Computed properties of TaTi2Si2C5 (P3m1)

TaTi2Si2C5 was built from NbTi2Si2C5 (P3m1; itself made from SiC by substitution) by replacing Nb by Ta.

How was it computed?
Our DFT code relaxed the cell in r2SCAN, with our DFT code's soft PAW datasets, plane waves to 500 eV, Gaussian smearing of 0.1 eV. A copy was also relaxed with the hybrid HSE06 (our DFT code) and PBEsol (our DFT code).

Computing times, on virtual CPUs of a shared AMD EPYC server
Method | k-points | One run
r2SCAN (our DFT code) | 11×11×3 | 56 s on 1 CPU
PBEsol (our DFT code) | 11×11×3 | 19 s on 1 CPU
revTPSS (VASP) | 11×11×3 | not given
HSE06 (our DFT code) | 10×10×3 | 49 s on 4 CPUs
One run is the wall time to compute the 10-atom cell from scratch, at fixed geometry with those k-points, plus any analysis of its bands, orbitals and charges, which differs between methods.

The formation energy's elemental references include diamond-cubic C. HSE06 tends to make a metal's bands too wide and its moments too large, so a GGA is often nearer to measurement. The density of states is a broadened average over interpolated bands, and can be 20% or more from the value at the Fermi level itself.

Where are the atoms?
The crystal is trigonal (P3m1). Its primitive cell in fractional coordinates:
a, b, c = 3.241, 3.241, 13.44 Å; α, β, γ = 90°, 90°, 120°
C 0 0 0.9403
C 0.6667 0.3333 0.3414
C 0.3333 0.6667 0.1563
C 0 0 0.5522
C 0.3333 0.6667 0.7621
Si 0 0 0.7963
Si 0.6667 0.3333 0.2024
Ti 0 0 0.3985
Ti 0.3333 0.6667 0.6007
Ta 0.3333 0.6667 0.9997

What is known of its stability?
At 0 K, PBEsol finds no imaginary vibration at the zone centre.

What does the calculation predict?
Property | Method and value
Formation energy (eV/atom) | r2SCAN gives −0.172, HSE06 gives −0.099, PBEsol gives −0.030
Volume per atom (Å³) | r2SCAN gives 12.22, HSE06 gives 12.13, PBEsol gives 12.07
Bulk modulus (GPa) | r2SCAN gives 192, PBEsol gives 191
Density of states at E_F (states/eV per atom) | r2SCAN gives 0.37, HSE06 gives 0.28, PBEsol gives 0.37
Shear modulus (GPa) | r2SCAN gives 79, PBEsol gives 72
Debye temperature from elasticity (K) | r2SCAN gives 558, PBEsol gives 530

It has no band gap in r2SCAN, and the states at the Fermi level are mainly Ti d and Ta d. It has none in HSE06 either.